Computed properties of Ti4Co2AgIn4 (P2/m)

The starting structure is a calculated one, made by putting other elements into a structure from the Materials Project or the Crystallography Open Database and relaxing it with the learned potential PET-OMat.

Method
The geometry is from r2SCAN (VASP, 450 eV cutoff) under symmetry constraints. Values from PBEsol (VASP) follow a separate relaxation.

Computing times, on virtual CPUs of a shared Intel Xeon server
Method | k-points | One run
r2SCAN (VASP) | 5×11×4 | not given
r2SCAN (GPAW) | 5×11×4 | 7.5 min on 8 CPUs
PBEsol (VASP) | 5×11×4 | not given
v2-sregTM (VASP) | 5×11×4 | not given
PBEsol+DMFT (w2dynamics) | 12×6×4 | not given
One run is the wall time to compute the 11-atom cell from scratch, at fixed geometry with those k-points, plus any analysis of its bands, orbitals and charges, which differs between methods. DMFT's k-points and times are for primitive cells, which can have fewer atoms, and one run covers its bands and all the iterations of its loop.

The properties listed below are for a state with no moment on Co. The density of states is a broadened average over interpolated bands, and can be 20% or more from the value at the Fermi level itself. The k-mesh alone can make changes of about 3% in the density of states, so its trend here is hardly resolved. A review of the runs doubts the density of states, as the average over energy may be far from the value at the Fermi level itself, and can even change the other way.

Structure
The crystal is monoclinic (P2/m). Its primitive cell in JSON:
{"lattice_angstrom": [[7.2373, 0.0, 0.0263], [0.0, 3.0813, 0.0], [-0.6163, 0.0, 8.6612]], "species": ["Ti", "Ti", "Ti", "Ti", "Co", "Co", "Ag", "In", "In", "In", "In"], "fractional": [[0.3039, 0.0, 0.5591], [0.6961, 0.0, 0.4409], [0.3246, 0.0, 0.1657], [0.6754, 0.0, 0.8343], [0.4251, 0.5, 0.3664], [0.5749, 0.5, 0.6336], [0.0, 0.5, 0.0], [0.0402, 0.5, 0.3283], [0.9598, 0.5, 0.6717], [0.3347, 0.5, 0.8652], [0.6653, 0.5, 0.1348]]}

Properties
Property | Method and value
Formation energy (eV/atom) | r2SCAN gives −0.256, PBEsol gives −0.285
Volume per atom (Å³) | r2SCAN gives 17.56, PBEsol gives 17.11
Density of states within 0.4 eV of E_F (states/eV per atom) | r2SCAN gives 0.66, PBEsol gives 0.72

It has no band gap in r2SCAN, and the states at the Fermi level are mainly Ti d and Co d. Dynamical mean-field theory (PBEsol+DMFT in w2dynamics; U = 7.3 eV and J = 0.88 eV on Co d; U = 3.7 eV and J = 0.57 eV on Ti d) describes the paramagnet at 600 K. Such results depend on U and J. The paramagnet is a Fermi liquid. It has a mass enhancement of 1.2 and no large unscreened d moment.

Stability
At 0 K, the machine-learned potential SevenNet-l3i5 finds a vibration that is very soft or unstable.